Relaxed structures: Ti2CoCu

In Ti2CoCu, every Co atom was replaced by Ru, Rh or Ir. Each began in the structure of Ti2CoCu, and the atoms and the lattice relaxed within its symmetry.

Ti2IrCu (P4/mmm), held on the lattice of Ti2CoCu, relaxed in PBEsol (GPAW):
{"group": "P4/mmm", "cell": {"a": 2.925, "c": 6.231}, "sites": [["Cu", "1a", 0, 0, 0], ["Ir", "1b", 0, 0, 0.5], ["Ti", "2h", 0.5, 0.5, 0.2418]]}
